Relaxed structures: In5AlP4Sb2

In In5AlP4Sb2, every P atom was replaced by N or As. Each began in the structure of In5AlP4Sb2, and the atoms and the lattice relaxed within its symmetry.

In5AlP4Sb2 (Pmm2), relaxed in PBEsol (VASP):
{"group": "Pmm2", "cell": {"a": 4.243, "b": 12.822, "c": 6.019}, "sites": [["Al", "1c", 0.5, 0, 0.5189], ["In", "1b", 0, 0.5, 0.0159], ["In", "2g", 0, 0.1651, 0.9644], ["In", "2h", 0.5, 0.3447, 0.5162], ["P", "1a", 0, 0, 0.7196], ["P", "1d", 0.5, 0.5, 0.2554], ["P", "2g", 0, 0.3402, 0.7567], ["Sb", "2h", 0.5, 0.1646, 0.2579]]}

In5AlN4Sb2 (Pmm2), unstable to distortion according to a learned potential, relaxed in PBEsol (VASP):
{"group": "Pmm2", "cell": {"a": 3.389, "b": 12.313, "c": 5.56}, "sites": [["Al", "1c", 0.5, 0, 0.6098], ["In", "1b", 0, 0.5, 0.018], ["In", "2g", 0, 0.1876, 0.8572], ["In", "2h", 0.5, 0.3697, 0.5202], ["N", "1a", 0, 0, 0.7497], ["N", "1d", 0.5, 0.5, 0.2609], ["N", "2g", 0, 0.3649, 0.762], ["Sb", "2h", 0.5, 0.1674, 0.2914]]}

In5AlAs4Sb2 (Pmm2), relaxed in r2SCAN (VASP):
{"group": "Pmm2", "cell": {"a": 4.368, "b": 13.159, "c": 6.182}, "sites": [["Al", "1c", 0.5, 0, 0.5113], ["As", "1a", 0, 0, 0.7196], ["As", "1d", 0.5, 0.5, 0.2556], ["As", "2g", 0, 0.3371, 0.7563], ["In", "1b", 0, 0.5, 0.0117], ["In", "2g", 0, 0.1633, 0.9761], ["In", "2h", 0.5, 0.3398, 0.5113], ["Sb", "2h", 0.5, 0.1623, 0.2572]]}

In5AlAs4Sb2 (Pmm2), relaxed in PBEsol (VASP):
{"group": "Pmm2", "cell": {"a": 4.353, "b": 13.13, "c": 6.161}, "sites": [["Al", "1c", 0.5, 0, 0.5113], ["As", "1a", 0, 0, 0.7206], ["As", "1d", 0.5, 0.5, 0.2556], ["As", "2g", 0, 0.3371, 0.7564], ["In", "1b", 0, 0.5, 0.0115], ["In", "2g", 0, 0.1635, 0.9757], ["In", "2h", 0.5, 0.3398, 0.5112], ["Sb", "2h", 0.5, 0.1627, 0.2572]]}

In5AlAs4Sb2 (Pmm2), held on the lattice of In5AlP4Sb2, relaxed in r2SCAN (VASP):
{"group": "Pmm2", "cell": {"a": 4.261, "b": 12.867, "c": 6.048}, "sites": [["Al", "1c", 0.5, 0, 0.5128], ["As", "1a", 0, 0, 0.7184], ["As", "1d", 0.5, 0.5, 0.2554], ["As", "2g", 0, 0.3373, 0.7568], ["In", "1b", 0, 0.5, 0.0119], ["In", "2g", 0, 0.1631, 0.975], ["In", "2h", 0.5, 0.3397, 0.5111], ["Sb", "2h", 0.5, 0.1621, 0.2579]]}

In5AlAs4Sb2 (Pmm2), held on the lattice of In5AlP4Sb2, relaxed in PBEsol (VASP):
{"group": "Pmm2", "cell": {"a": 4.243, "b": 12.822, "c": 6.019}, "sites": [["Al", "1c", 0.5, 0, 0.5128], ["As", "1a", 0, 0, 0.7193], ["As", "1d", 0.5, 0.5, 0.2553], ["As", "2g", 0, 0.3372, 0.7569], ["In", "1b", 0, 0.5, 0.0116], ["In", "2g", 0, 0.1631, 0.9748], ["In", "2h", 0.5, 0.3397, 0.511], ["Sb", "2h", 0.5, 0.1624, 0.2579]]}
